Relaxed structures: CuSi2P3

Hydrostatic pressure was applied to CuSi2P3. The atoms and the lattice relaxed at each pressure.

CuSi2P3 (Imm2), relaxed in PBEsol+D3(BJ) (GPAW):
{"group": "Imm2", "cell": {"a": 3.659, "b": 10.933, "c": 5.195}, "sites": [["Cu", "2a", 0, 0, 0], ["P", "2b", 0, 0.5, 0.2563], ["P", "4d", 0, 0.1655, 0.2515], ["Si", "4d", 0, 0.336, 0.0098]]}

CuSi2P3 (Imm2), relaxed in SOGGA (VASP):
{"group": "Imm2", "cell": {"a": 3.673, "b": 10.974, "c": 5.214}, "sites": [["Cu", "2a", 0, 0, 0.9996], ["P", "2b", 0, 0.5, 0.2565], ["P", "4d", 0, 0.1653, 0.2513], ["Si", "4d", 0, 0.336, 0.01]]}

CuSi2P3 (Imm2), at 3 GPa, relaxed in r2SCAN (VASP):
{"group": "Imm2", "cell": {"a": 3.648, "b": 10.928, "c": 5.217}, "sites": [["Cu", "2a", 0, 0, 0.9987], ["P", "2b", 0, 0.5, 0.7466], ["P", "4d", 0, 0.1665, 0.7482], ["Si", "4d", 0, 0.3365, 0.9897]]}

CuSi2P3 (Imm2), at 3 GPa, relaxed in PBEsol (VASP):
{"group": "Imm2", "cell": {"a": 3.652, "b": 10.916, "c": 5.186}, "sites": [["Cu", "2a", 0, 0, 0.0001], ["P", "2b", 0, 0.5, 0.7434], ["P", "4d", 0, 0.1654, 0.7488], ["Si", "4d", 0, 0.336, 0.9901]]}

CuSi2P3 (Imm2), at 3 GPa, relaxed in SOGGA (VASP):
{"group": "Imm2", "cell": {"a": 3.64, "b": 10.884, "c": 5.168}, "sites": [["Cu", "2a", 0, 0, 0], ["P", "2b", 0, 0.5, 0.7428], ["P", "4d", 0, 0.1652, 0.749], ["Si", "4d", 0, 0.336, 0.9902]]}

CuSi2P3 (Imm2), at 6 GPa, relaxed in r2SCAN (VASP):
{"group": "Imm2", "cell": {"a": 3.622, "b": 10.846, "c": 5.169}, "sites": [["Cu", "2a", 0, 0, 0.9986], ["P", "2b", 0, 0.5, 0.7458], ["P", "4d", 0, 0.1663, 0.7483], ["Si", "4d", 0, 0.3364, 0.9902]]}

CuSi2P3 (Imm2), at 6 GPa, relaxed in PBEsol (VASP):
{"group": "Imm2", "cell": {"a": 3.619, "b": 10.833, "c": 5.147}, "sites": [["Cu", "2a", 0, 0, 0.0005], ["P", "2b", 0, 0.5, 0.2571], ["P", "4d", 0, 0.1653, 0.2509], ["Si", "4d", 0, 0.336, 0.0097]]}

CuSi2P3 (Imm2), at 6 GPa, relaxed in SOGGA (VASP):
{"group": "Imm2", "cell": {"a": 3.609, "b": 10.804, "c": 5.131}, "sites": [["Cu", "2a", 0, 0, 0.9995], ["P", "2b", 0, 0.5, 0.7423], ["P", "4d", 0, 0.1651, 0.7494], ["Si", "4d", 0, 0.336, 0.9903]]}

CuSi2P3 (Imm2), at 9 GPa, relaxed in r2SCAN (VASP):
{"group": "Imm2", "cell": {"a": 3.597, "b": 10.772, "c": 5.128}, "sites": [["Cu", "2a", 0, 0, 0.9984], ["P", "2b", 0, 0.5, 0.7451], ["P", "4d", 0, 0.1662, 0.7484], ["Si", "4d", 0, 0.3363, 0.9905]]}

CuSi2P3 (Imm2), at 9 GPa, relaxed in PBEsol (VASP):
{"group": "Imm2", "cell": {"a": 3.59, "b": 10.759, "c": 5.112}, "sites": [["Cu", "2a", 0, 0, 0.0009], ["P", "2b", 0, 0.5, 0.2575], ["P", "4d", 0, 0.1652, 0.2506], ["Si", "4d", 0, 0.3361, 0.0096]]}

CuSi2P3 (Imm2), at 9 GPa, relaxed in SOGGA (VASP):
{"group": "Imm2", "cell": {"a": 3.581, "b": 10.731, "c": 5.097}, "sites": [["Cu", "2a", 0, 0, 0.0009], ["P", "2b", 0, 0.5, 0.2581], ["P", "4d", 0, 0.1651, 0.2503], ["Si", "4d", 0, 0.3361, 0.0096]]}

CuSi2P3 (Imm2), at 12 GPa, relaxed in r2SCAN (VASP):
{"group": "Imm2", "cell": {"a": 3.573, "b": 10.704, "c": 5.093}, "sites": [["Cu", "2a", 0, 0, 0.0019], ["P", "2b", 0, 0.5, 0.2555], ["P", "4d", 0, 0.1661, 0.2514], ["Si", "4d", 0, 0.3363, 0.0094]]}

CuSi2P3 (Imm2), at 12 GPa, relaxed in PBEsol (VASP):
{"group": "Imm2", "cell": {"a": 3.565, "b": 10.691, "c": 5.079}, "sites": [["Cu", "2a", 0, 0, 0.9988], ["P", "2b", 0, 0.5, 0.7421], ["P", "4d", 0, 0.1652, 0.7497], ["Si", "4d", 0, 0.3361, 0.9905]]}

CuSi2P3 (Imm2), at 12 GPa, relaxed in PBEsol+D3(BJ) (GPAW):
{"group": "Imm2", "cell": {"a": 3.544, "b": 10.631, "c": 5.051}, "sites": [["Cu", "2a", 0, 0, 0.9984], ["P", "2b", 0, 0.5, 0.742], ["P", "4d", 0, 0.1652, 0.7497], ["Si", "4d", 0, 0.3361, 0.9906]]}

CuSi2P3 (Imm2), at 12 GPa, relaxed in SOGGA (VASP):
{"group": "Imm2", "cell": {"a": 3.551, "b": 10.664, "c": 5.072}, "sites": [["Cu", "2a", 0, 0, 0.9986], ["P", "2b", 0, 0.5, 0.7417], ["P", "4d", 0, 0.165, 0.7501], ["Si", "4d", 0, 0.3361, 0.9904]]}
